Monoclinic Hf5TiRh8In2 from first principles

This crystal was derived from Hf3Rh4In (R-3m) by replacing 16.7% of the Hf by Ti in an ordered pattern.

The DFT code relaxed the cell in r2SCAN, with the DFT code's soft PAW datasets, plane waves to 500 eV, Gaussian smearing of 0.1 eV. That geometry also served for the hybrid HSE06. A copy was also relaxed with PBEsol and the machine-learned potential PET-OMAD-S.

Computing times, on virtual CPUs of a shared Intel Xeon server
Method | k-points | One run
r2SCAN | 10×6×6 | 2.6 min on 12 CPUs
PBEsol | 10×6×6 | 3.2 min on 6 CPUs
HSE06 | 10×6×6 | 6.9 min on 16 CPUs
HISS | 10×6×6 | 6.2 min on 16 CPUs
PET-OMAD-S | n/a | under 1 s on 1 CPU
One run is the wall time to compute the 16-atom cell from scratch, at fixed geometry with those k-points, plus any analysis of its bands, orbitals and charges, which differs between methods.

HSE06 tends to make a metal's bands too wide and its moments too large, so a GGA is often nearer to measurement. The density of states is a broadened average over interpolated bands, and can be 20% or more from the value at the Fermi level itself. The k-mesh alone changes the proportions of a cell here by 15.0%, so axial ratios and single lattice constants are uncertain by about that much.

The crystal is monoclinic (P2/m). Its primitive cell in POSCAR format:
Hf5TiRh8In2
1.0
4.5401 0 0
0 -7.8798 0.0218
0 2.6457 -7.5434
Rh In Ti Hf
8 2 1 5
Direct
0 0.8874 0.6646
0.5 0.3821 0.6525
0 0.1126 0.3354
0.5 0.6179 0.3475
0.5 0.1262 0.892
0 0.6343 0.8912
0.5 0.8738 0.108
0 0.3657 0.1088
0.5 0 0.5
0 0.5 0.5
0 0 0
0.5 0.5 0
0 0.7559 0.2596
0.5 0.2516 0.2578
0 0.2441 0.7404
0.5 0.7484 0.7422

At 0 K, PET-OMAD-S finds almost no stiffness against one strain.

Method | Formation energy (eV/atom) | Volume per atom (Å³) | Density of states within 0.4 eV of E_F (states/eV per atom)
r2SCAN | −0.866 | 16.85 | 0.66
HSE06 | n/a | n/a | 0.49
PBEsol | −0.788 | 16.55 | 0.73
PET-OMAD-S | −0.803 | 16.48 | n/a

It has no band gap in r2SCAN, and the states at the Fermi level are mainly Rh d and Hf d. It has none in HSE06 or HISS either.